Computed properties of NiAuBi3 (P21/m)

The starting structure is a calculated one from the Alexandria database (agm005763436).

We optimised the atoms and lattice with plane-wave r2SCAN in our DFT code, keeping the symmetry. For comparison we relaxed it with the hybrid HSE06 (our DFT code) and PBEsol (our DFT code).

Computing times, on virtual CPUs of a shared Intel Xeon server
Method | k-points | One run
r2SCAN (our DFT code) | 4×7×4 | 2.5 min on 1 CPU
PBEsol (our DFT code) | 4×7×4 | 1.9 min on 1 CPU
mBEEF (VASP) | 4×7×4 | not given
r2SCAN (our DFT code, second run) | 4×7×4 | 2 min on 1 CPU
HISS (our DFT code) | 4×7×4 | 2.1 min on 6 CPUs
HSE06 (our DFT code) | 4×7×4 | 2.5 min on 6 CPUs
One run is the wall time to compute the 10-atom cell from scratch, at fixed geometry with those k-points, plus any analysis of its bands, orbitals and charges, which differs between methods.

The properties listed below are for a state with no moment on Ni. HSE06 tends to make a metal's bands too wide and its moments too large, so a GGA is often nearer to measurement. The density of states is a broadened average over interpolated bands, and can be 20% or more from the value at the Fermi level itself. The k-mesh alone can make changes of about 3% in the density of states, so its trend here is hardly resolved.

{"space_group": "P21/m (No. 11)", "abc_angstrom": [7.759, 4.069, 8], "angles": [90, 98.2, 90], "sites": [["Ni", "2e", 0.0745, 0.75, 0.082], ["Au", "2e", 0.6074, 0.25, 0.2895], ["Bi", "2e", 0.0176, 0.75, 0.7203], ["Bi", "2e", 0.3493, 0.75, 0.3357], ["Bi", "2e", 0.72, 0.75, 0.0204]]}

Formation energy (eV/atom): r2SCAN gives 0.016, HSE06 gives −0.036, PBEsol gives −0.052
Volume per atom (Å³): r2SCAN gives 25.00, HSE06 gives 24.74, PBEsol gives 24.03
Bulk modulus (GPa): HSE06 gives 50, PBEsol gives 61
Density of states at E_F (states/eV per atom): r2SCAN gives 0.43, HSE06 gives 0.36, PBEsol gives 0.45
Shear modulus (GPa): HSE06 gives 15, PBEsol gives 18
Debye temperature from elasticity (K): HSE06 gives 131, PBEsol gives 142

It has no band gap in r2SCAN, and the states at the Fermi level are mainly Bi p and Ni d. It has none in HISS or HSE06 either.

At 0 K, r2SCAN finds no imaginary vibration at the zone centre.